Relaxed structures: V2O2ClBr

Sheets with different numbers of (001) layers were taken from layered V2O2ClBr, stacked as in the bulk. Indices refer to the conventional cell of the ordered crystal (Pmm2). Each sheet stands free in vacuum, and its atoms and in-plane lattice relaxed.

A sheet of V2O2ClBr (Pmm2), 1 layer, spin-polarized, relaxed in PBE+D3(BJ) (VASP):
6
Lattice="3.7412 0 0 0 3.3693 0 0 0 18.2873" pbc="T T F"
Cl 0 0 6.48
V 0 1.685 8.139
O 1.871 1.685 8.695
O 0 0 9.434
V 1.871 0 9.96
Br 1.871 1.685 11.811

A sheet of V2O2ClBr (Pmm2), 2 layers, spin-polarized, relaxed in PBE+D3(BJ) (VASP):
12
Lattice="3.7398 0 0 0 3.3704 0 0 0 26.3035" pbc="T T F"
Cl 0 0 6.431
V 0 1.685 8.089
O 1.87 1.685 8.642
O 0 0 9.385
V 1.87 0 9.913
Br 1.87 1.685 11.753
Cl 0 0 14.549
V 0 1.685 16.206
O 1.87 1.685 16.761
O 0 0 17.499
V 1.87 0 18.027
Br 1.87 1.685 19.878
